Relaxed structures: KAs4O6Cl

In KAs4O6Cl, one As atom in 12 was replaced by Si, Ge or Bi. All runs used one cell of 36 atoms, in which the atoms and the lattice relaxed.

KAs4O6Cl (P6/mmm), relaxed in PBE (GPAW):
{"group": "P6/mmm", "cell": {"a": 5.338, "c": 9.218}, "sites": [["As", "4h", "1/3", "2/3", 0.2019], ["Cl", "1a", 0, 0, 0], ["K", "1b", 0, 0, 0.5], ["O", "6i", 0, 0.5, 0.3106]]}

Si substituting for As in KAs4O6Cl (P6/mmm), 1 in 12, spin-polarized, relaxed in PBE (GPAW):
{"group": "P31m", "cell": {"a": 9.24, "c": 9.185}, "sites": [["As", "1a", 0, 0, 0.201], ["As", "2b", "1/3", "2/3", 0.2019], ["As", "2b", "1/3", "2/3", 0.8046], ["As", "3c", 0, 0.6664, 0.202], ["As", "3c", 0, 0.6708, 0.8003], ["Cl", "3c", 0, 0.3521, 0.0048], ["K", "3c", 0, 0.3452, 0.4973], ["O", "3c", 0, 0.8327, 0.6837], ["O", "3c", 0, 0.8338, 0.3102], ["O", "6d", 0.1669, 0.6673, 0.3117], ["O", "6d", 0.1673, 0.6682, 0.6947], ["Si", "1a", 0, 0, 0.7535]]}

Ge substituting for As in KAs4O6Cl (P6/mmm), 1 in 12, spin-polarized, relaxed in PBE (GPAW):
{"group": "P31m", "cell": {"a": 9.283, "c": 9.227}, "sites": [["As", "1a", 0, 0, 0.8032], ["As", "2b", "1/3", "2/3", 0.2053], ["As", "2b", "1/3", "2/3", 0.7933], ["As", "3c", 0, 0.3333, 0.7965], ["As", "3c", 0, 0.3363, 0.2022], ["Cl", "3c", 0, 0.7046, 0.0098], ["Ge", "1a", 0, 0, 0.2059], ["K", "3c", 0, 0.6711, 0.4911], ["O", "3c", 0, 0.1663, 0.6919], ["O", "3c", 0, 0.1725, 0.3076], ["O", "6d", 0.1653, 0.5034, 0.3123], ["O", "6d", 0.1667, 0.4995, 0.6871]]}

Bi substituting for As in KAs4O6Cl (P6/mmm), 1 in 12, relaxed in PBE (GPAW):
{"group": "P31m", "cell": {"a": 9.36, "c": 9.402}, "sites": [["As", "1a", 0, 0, 0.211], ["As", "2b", "1/3", "2/3", 0.2048], ["As", "2b", "1/3", "2/3", 0.7824], ["As", "3c", 0, 0.6519, 0.788], ["As", "3c", 0, 0.6684, 0.2056], ["Bi", "1a", 0, 0, 0.8429], ["Cl", "3c", 0, 0.2932, 0.0006], ["K", "3c", 0, 0.3165, 0.5111], ["O", "3c", 0, 0.8189, 0.6977], ["O", "3c", 0, 0.8325, 0.315], ["O", "6d", 0.1628, 0.6516, 0.6776], ["O", "6d", 0.1668, 0.6664, 0.3087]]}
